Relaxed structures: Li2AgIn

In Li2AgIn, every Ag atom was replaced by Rh, Pd or Au. Each began in the structure of Li2AgIn, and the atoms and the lattice relaxed within its symmetry.

Li2AgIn (F-43m), relaxed in r2SCAN+rVV10 (our DFT code):
{"group": "F-43m", "cell": {"a": 6.513}, "sites": [["Ag", "4b", 0, 0, 0.5], ["In", "4d", 0.25, 0.25, 0.75], ["Li", "4a", 0, 0, 0], ["Li", "4c", 0.25, 0.25, 0.25]]}

Li2AgIn (F-43m), relaxed in HSE06 (our DFT code):
{"group": "F-43m", "cell": {"a": 6.574}, "sites": [["Ag", "4b", 0, 0, 0.5], ["In", "4d", 0.25, 0.25, 0.75], ["Li", "4a", 0, 0, 0], ["Li", "4c", 0.25, 0.25, 0.25]]}

Li2AgIn (F-43m), relaxed in HISS (our DFT code):
{"group": "F-43m", "cell": {"a": 6.58}, "sites": [["Ag", "4b", 0, 0, 0.5], ["In", "4d", 0.25, 0.25, 0.75], ["Li", "4a", 0, 0, 0], ["Li", "4c", 0.25, 0.25, 0.25]]}

Li2AgIn (F-43m), relaxed in AM05 (SIESTA):
{"group": "F-43m", "cell": {"a": 6.52}, "sites": [["Ag", "4b", 0, 0, 0.5], ["In", "4d", 0.25, 0.25, 0.75], ["Li", "4a", 0, 0, 0], ["Li", "4c", 0.25, 0.25, 0.25]]}

Li2RhIn (F-43m), relaxed in r2SCAN (our DFT code):
{"group": "F-43m", "cell": {"a": 6.264}, "sites": [["In", "4d", 0.25, 0.25, 0.75], ["Li", "4a", 0, 0, 0], ["Li", "4c", 0.25, 0.25, 0.25], ["Rh", "4b", 0, 0, 0.5]]}

Li2RhIn (F-43m), relaxed in r2SCAN+rVV10 (our DFT code):
{"group": "F-43m", "cell": {"a": 6.242}, "sites": [["In", "4d", 0.25, 0.25, 0.75], ["Li", "4a", 0, 0, 0], ["Li", "4c", 0.25, 0.25, 0.25], ["Rh", "4b", 0, 0, 0.5]]}

Li2RhIn (F-43m), relaxed in HSE06 (our DFT code):
{"group": "F-43m", "cell": {"a": 6.258}, "sites": [["In", "4d", 0.25, 0.25, 0.75], ["Li", "4a", 0, 0, 0], ["Li", "4c", 0.25, 0.25, 0.25], ["Rh", "4b", 0, 0, 0.5]]}

Li2RhIn (F-43m), relaxed in HISS (our DFT code):
{"group": "F-43m", "cell": {"a": 6.249}, "sites": [["In", "4d", 0.25, 0.25, 0.75], ["Li", "4a", 0, 0, 0], ["Li", "4c", 0.25, 0.25, 0.25], ["Rh", "4b", 0, 0, 0.5]]}

Li2PdIn (F-43m), relaxed in r2SCAN+rVV10 (our DFT code):
{"group": "F-43m", "cell": {"a": 6.331}, "sites": [["In", "4d", 0.25, 0.25, 0.75], ["Li", "4a", 0, 0, 0], ["Li", "4c", 0.25, 0.25, 0.25], ["Pd", "4b", 0, 0, 0.5]]}

Li2PdIn (F-43m), relaxed in HSE06 (our DFT code):
{"group": "F-43m", "cell": {"a": 6.368}, "sites": [["In", "4d", 0.25, 0.25, 0.75], ["Li", "4a", 0, 0, 0], ["Li", "4c", 0.25, 0.25, 0.25], ["Pd", "4b", 0, 0, 0.5]]}

Li2PdIn (F-43m), relaxed in HISS (our DFT code):
{"group": "F-43m", "cell": {"a": 6.37}, "sites": [["In", "4d", 0.25, 0.25, 0.75], ["Li", "4a", 0, 0, 0], ["Li", "4c", 0.25, 0.25, 0.25], ["Pd", "4b", 0, 0, 0.5]]}

Li2AuIn (F-43m), relaxed in r2SCAN (our DFT code):
{"group": "F-43m", "cell": {"a": 6.479}, "sites": [["Au", "4b", 0, 0, 0.5], ["In", "4d", 0.25, 0.25, 0.75], ["Li", "4a", 0, 0, 0], ["Li", "4c", 0.25, 0.25, 0.25]]}

Li2AuIn (F-43m), relaxed in r2SCAN+rVV10 (our DFT code):
{"group": "F-43m", "cell": {"a": 6.449}, "sites": [["Au", "4b", 0, 0, 0.5], ["In", "4d", 0.25, 0.25, 0.75], ["Li", "4a", 0, 0, 0], ["Li", "4c", 0.25, 0.25, 0.25]]}

Li2AuIn (F-43m), relaxed in HSE06 (our DFT code):
{"group": "F-43m", "cell": {"a": 6.489}, "sites": [["Au", "4b", 0, 0, 0.5], ["In", "4d", 0.25, 0.25, 0.75], ["Li", "4a", 0, 0, 0], ["Li", "4c", 0.25, 0.25, 0.25]]}

Li2AuIn (F-43m), relaxed in HISS (our DFT code):
{"group": "F-43m", "cell": {"a": 6.485}, "sites": [["Au", "4b", 0, 0, 0.5], ["In", "4d", 0.25, 0.25, 0.75], ["Li", "4a", 0, 0, 0], ["Li", "4c", 0.25, 0.25, 0.25]]}

Li2AuIn (F-43m), relaxed in AM05 (SIESTA):
{"group": "F-43m", "cell": {"a": 6.471}, "sites": [["Au", "4b", 0, 0, 0.5], ["In", "4d", 0.25, 0.25, 0.75], ["Li", "4a", 0, 0, 0], ["Li", "4c", 0.25, 0.25, 0.25]]}

Li2RhIn (F-43m), held on the lattice of Li2AgIn, relaxed in r2SCAN (our DFT code):
{"group": "F-43m", "cell": {"a": 6.544}, "sites": [["In", "4d", 0.25, 0.25, 0.75], ["Li", "4a", 0, 0, 0], ["Li", "4c", 0.25, 0.25, 0.25], ["Rh", "4b", 0, 0, 0.5]]}

Li2RhIn (F-43m), held on the lattice of Li2AgIn, relaxed in r2SCAN+rVV10 (our DFT code):
{"group": "F-43m", "cell": {"a": 6.513}, "sites": [["In", "4d", 0.25, 0.25, 0.75], ["Li", "4a", 0, 0, 0], ["Li", "4c", 0.25, 0.25, 0.25], ["Rh", "4b", 0, 0, 0.5]]}

Li2RhIn (F-43m), held on the lattice of Li2AgIn, relaxed in HSE06 (our DFT code):
{"group": "F-43m", "cell": {"a": 6.574}, "sites": [["In", "4d", 0.25, 0.25, 0.75], ["Li", "4a", 0, 0, 0], ["Li", "4c", 0.25, 0.25, 0.25], ["Rh", "4b", 0, 0, 0.5]]}

Li2RhIn (F-43m), held on the lattice of Li2AgIn, relaxed in HISS (our DFT code):
{"group": "F-43m", "cell": {"a": 6.579}, "sites": [["In", "4d", 0.25, 0.25, 0.75], ["Li", "4a", 0, 0, 0], ["Li", "4c", 0.25, 0.25, 0.25], ["Rh", "4b", 0, 0, 0.5]]}
